Computed properties of Ta2S8ICl (C2)

Ta2S8ICl was built from TaTe4I (P-1) by replacing 50% of the I by Cl in an ordered pattern, then replacing Te by S.

The geometry is from rev-vdW-DF2 (VASP, 450 eV cutoff) under symmetry constraints.

Computing times, on virtual CPUs of a shared Intel Xeon server
Method | k-points | One run
rev-vdW-DF2 (VASP) | 6×5×5 | 2.1 min on 4 CPUs
mTASK (VASP) | 6×5×5 | 5.8 min on 2 CPUs
One run is the wall time to compute the 12-atom cell from scratch, at fixed geometry with those k-points, plus any analysis of its bands, orbitals and charges, which differs between methods.

The cell's proportions changed by 28% as it relaxed. A machine-learned potential finds that this structure, once disturbed, distorts and gains at least 21 meV per atom. The formation energy's elemental references include the I2 molecule and the S8 molecule.

The crystal is monoclinic (C2). Its primitive cell in extended XYZ format, in Å:
12
Lattice="6.189 -0.0442 0.063 -1.4763 6.7938 1.0181 -1.5972 -2.5028 6.3684" pbc="T T T"
S -2.294 4.088 5.536
S 5.413 0.18 1.974
S -0.79 0.571 4.005
S 3.903 3.652 3.482
S 0.837 5.726 2.245
S 2.279 -1.524 5.206
S 0.795 3.636 4.821
S 2.316 0.569 2.579
Cl 0.808 3.316 0.565
I 2.309 1.046 6.818
Ta -0.728 5.519 4.225
Ta 2.367 5.495 4.258

Method | Formation energy (eV/atom) | Volume per atom (Å³)
rev-vdW-DF2 | −0.722 | 23.68

It has no band gap in rev-vdW-DF2.